Relaxed structures: NaTaO3

In NaTaO3, a fraction x of the Ta atoms was replaced by Sb. Every composition used one cell of 15 atoms with 3 of these sites, and the atoms and the lattice relaxed.

NaSbO3 (Pm-3m), relaxed in LDA (VASP):
{"group": "Pm-3m", "cell": {"a": 3.894}, "sites": [["Na", "1a", 0, 0, 0], ["O", "3c", 0, 0.5, 0.5], ["Sb", "1b", 0.5, 0.5, 0.5]]}
